Crystal record: CaBiS2Cl (C2/m)

The starting structure is a calculated one, made by putting other elements into a structure from the Materials Project or the Crystallography Open Database and relaxing it with the learned potential PET-OMat.

How was it computed?
The geometry is from r2SCAN (VASP, 450 eV cutoff) under symmetry constraints. Single-point runs followed with the hybrid HSE06 (VASP). Values from PBEsol (GPAW) and the machine-learned potential MACE-MPA-0 follow a separate relaxation.

Computing times, on virtual CPUs of a shared Intel Xeon server
Method | k-points | One run
r2SCAN (VASP) | 6×6×3 | not given
r2SCAN (GPAW) | 6×6×3 | 16 min on 8 CPUs
PBEsol (GPAW) | 6×6×3 | 4.2 min on 2 CPUs
HSE06 (VASP) | 4×4×2 | not given
MACE-MPA-0 | n/a | under 1 s on 1 CPU
One run is the wall time to compute the 10-atom cell from scratch, at fixed geometry with those k-points, plus any analysis of its bands, orbitals and charges, which differs between methods.

Spin-orbit coupling is left out of the properties listed below, though the crystal holds Bi. The formation energy's elemental references include the S8 molecule.

What does the calculation predict?
Property | r2SCAN | HSE06 | PBEsol | MACE-MPA-0
Band gap (eV) | 2.35 | 2.80 | 1.98 | n/a
Formation energy (eV/atom) | −1.511 | n/a | −1.359 | −1.369
Volume per atom (Å³) | 26.76 | n/a | 25.70 | 27.50
Bulk modulus (GPa) | n/a | n/a | 33 | 24
Harmonic-mean electron mass (m_e) | 0.406 | n/a | 0.359 | n/a
Harmonic-mean hole mass (m_e) | 1.86 | n/a | 1.92 | n/a
Shear modulus (GPa) | n/a | n/a | 18 | 13

In r2SCAN the gap is indirect; the valence edge is mainly S p; the conduction edge is mainly Bi p.

What is known of its stability?
At 0 K, PBEsol finds no imaginary vibration at the zone centre.

Where are the atoms?
Monoclinic, C2/m (No. 12), with a = 13.349 Å, b = 4.013 Å, c = 9.997 Å, β = 92.1°
S 4i (0.0989, 0, 0.751), 4i (0.3567, 0, 0.551)
Cl 4i (0.6250, 0, 0.090)
Ca 2a (0, 0, 0), 2c (0, 0, 1/2)
Bi 4i (0.2765, 0, 0.310)

Bi has 5 S at 2.60 to 3.05 Å.